Relaxed structures: Zr4RhGe

Films of Zr4RhGe with (100) faces were cut to different thicknesses. Each has the bulk's composition, and bare surfaces. Indices refer to the conventional cell of the ordered crystal (I422). The in-plane lattice was held at the bulk's, and all atoms relaxed.

The (100) surface of Zr4RhGe (I422), 6.5 Å film, relaxed in r2SCAN:
12
Lattice="6.6053 0 0 0 5.4491 0 0 0 18.3571" pbc="T T F"
Zr 5.471 1.415 6.761
Zr 1.134 4.034 6.761
Rh 3.303 2.725 7.298
Ge 3.303 0 7.446
Zr 1.094 1.342 8.614
Zr 5.511 4.107 8.614
Zr 4.397 1.383 9.744
Zr 2.208 4.067 9.744
Ge 0 2.725 10.911
Rh 0 0 11.059
Zr 2.169 1.309 11.596
Zr 4.437 4.14 11.596

The (100) surface of Zr4RhGe (I422), 6.5 Å film, relaxed in PBEsol:
12
Lattice="6.5452 0 0 0 5.3814 0 0 0 18.3571" pbc="T T F"
Zr 5.453 1.409 6.808
Zr 1.092 3.972 6.808
Rh 3.273 2.691 7.298
Ge 3.273 0 7.44
Zr 1.092 1.319 8.632
Zr 5.453 4.063 8.632
Zr 4.364 1.372 9.725
Zr 2.181 4.009 9.725
Ge 0 2.691 10.917
Rh 0 0 11.059
Zr 2.181 1.282 11.549
Zr 4.364 4.1 11.549

The (100) surface of Zr4RhGe (I422), 9.8 Å film, relaxed in r2SCAN:
18
Lattice="6.6053 0 0 0 5.4491 0 0 0 21.6301" pbc="T T F"
Zr 5.447 1.441 6.726
Zr 1.158 4.008 6.726
Rh 3.303 2.725 7.256
Ge 3.303 0 7.506
Zr 1.067 1.358 8.574
Zr 5.538 4.091 8.574
Zr 4.361 1.391 9.764
Zr 2.245 4.058 9.764
Rh 0 0 10.815
Ge 0 2.725 10.815
Zr 2.245 1.391 11.866
Zr 4.361 4.058 11.866
Zr 5.538 1.358 13.057
Zr 1.067 4.091 13.057
Ge 3.303 0 14.124
Rh 3.303 2.725 14.374
Zr 1.158 1.441 14.904
Zr 5.447 4.008 14.904

The (100) surface of Zr4RhGe (I422), 9.8 Å film, relaxed in PBEsol:
18
Lattice="6.5452 0 0 0 5.3814 0 0 0 21.6301" pbc="T T F"
Zr 5.431 1.437 6.786
Zr 1.115 3.944 6.786
Rh 3.273 2.691 7.29
Ge 3.273 0 7.515
Zr 1.067 1.331 8.605
Zr 5.478 4.05 8.605
Zr 4.308 1.375 9.772
Zr 2.237 4.006 9.772
Rh 0 0 10.815
Ge 0 2.691 10.815
Zr 2.237 1.375 11.858
Zr 4.308 4.006 11.858
Zr 5.478 1.331 13.025
Zr 1.067 4.05 13.025
Ge 3.273 0 14.115
Rh 3.273 2.691 14.34
Zr 1.115 1.437 14.845
Zr 5.431 3.944 14.845

The (100) surface of Zr4RhGe (I422), 13.1 Å film, relaxed in r2SCAN:
24
Lattice="6.6053 0 0 0 5.4491 0 0 0 24.903" pbc="T T F"
Zr 5.457 1.435 6.713
Zr 1.148 4.014 6.713
Rh 3.303 2.725 7.268
Ge 3.303 0 7.466
Zr 1.071 1.354 8.562
Zr 5.534 4.095 8.562
Zr 4.366 1.382 9.729
Zr 2.239 4.067 9.729
Ge 0 2.725 10.82
Rh 0 0 10.873
Zr 2.248 1.359 11.839
Zr 4.358 4.09 11.839
Zr 5.55 1.365 13.064
Zr 1.055 4.084 13.064
Rh 3.303 2.725 14.03
Ge 3.303 0 14.083
Zr 1.064 1.343 15.174
Zr 5.542 4.106 15.174
Zr 4.374 1.37 16.341
Zr 2.231 4.079 16.341
Ge 0 2.725 17.437
Rh 0 0 17.635
Zr 2.154 1.289 18.19
Zr 4.451 4.16 18.19

The (100) surface of Zr4RhGe (I422), 13.1 Å film, relaxed in PBEsol:
24
Lattice="6.5452 0 0 0 5.3814 0 0 0 24.903" pbc="T T F"
Zr 5.44 1.43 6.784
Zr 1.105 3.952 6.784
Rh 3.273 2.691 7.317
Ge 3.273 0 7.49
Zr 1.07 1.328 8.605
Zr 5.476 4.053 8.605
Zr 4.318 1.363 9.75
Zr 2.227 4.019 9.75
Ge 0 2.691 10.832
Rh 0 0 10.886
Zr 2.235 1.342 11.842
Zr 4.311 4.039 11.842
Zr 5.507 1.349 13.061
Zr 1.038 4.033 13.061
Rh 3.273 2.691 14.017
Ge 3.273 0 14.071
Zr 1.046 1.328 15.153
Zr 5.5 4.053 15.153
Zr 4.342 1.362 16.298
Zr 2.203 4.019 16.298
Ge 0 2.691 17.413
Rh 0 0 17.586
Zr 2.167 1.261 18.119
Zr 4.378 4.12 18.119
